Relaxed structures: BeCdSn2SbAs3

In BeCdSn2SbAs3, every Be atom was replaced by Mg, Fe or Ge. Each began in the structure of BeCdSn2SbAs3, and the atoms and the lattice relaxed within its symmetry.

MgCdSn2SbAs3 (Cm), relaxed in PBEsol:
{"group": "Cm", "cell": {"a": 8.601, "b": 8.712, "c": 7.555, "beta": 124.5}, "sites": [["As", "2a", 0.1263, 0.5, 0.7453], ["As", "4b", 0.1221, 0.25, 0.2415], ["Cd", "2a", 0.0179, 0.5, 0.0063], ["Mg", "2a", 0.4892, 0.5, 0.0167], ["Sb", "2a", 0.1283, 0, 0.7641], ["Sn", "4b", 0.497, 0.2416, 0.4924]]}

FeCdSn2SbAs3 (Cm), spin-polarized, not the ground state, relaxed in PBEsol:
{"group": "Cm", "cell": {"a": 8.304, "b": 8.645, "c": 7.309, "beta": 124.5}, "sites": [["As", "2a", 0.3968, 0.5, 0.2391], ["As", "4b", 0.3894, 0.2721, 0.7828], ["Cd", "2a", 0.0115, 0.5, 0.9811], ["Fe", "2a", 0.4721, 0.5, 0.9816], ["Sb", "2a", 0.334, 0, 0.2148], ["Sn", "4b", 0.0034, 0.2427, 0.5089]]}

GeCdSn2SbAs3 (Cm), unstable to distortion according to a learned potential, relaxed in PBEsol:
{"group": "Cm", "cell": {"a": 8.51, "b": 8.484, "c": 7.236, "beta": 117.81}, "sites": [["As", "2a", 0.1388, 0.5, 0.7282], ["As", "4b", 0.1304, 0.2443, 0.2377], ["Cd", "2a", 0.0139, 0.5, 0.9963], ["Ge", "2a", 0.4822, 0.5, 0.033], ["Sb", "2a", 0.1365, 0, 0.783], ["Sn", "4b", 0.4839, 0.2459, 0.492]]}
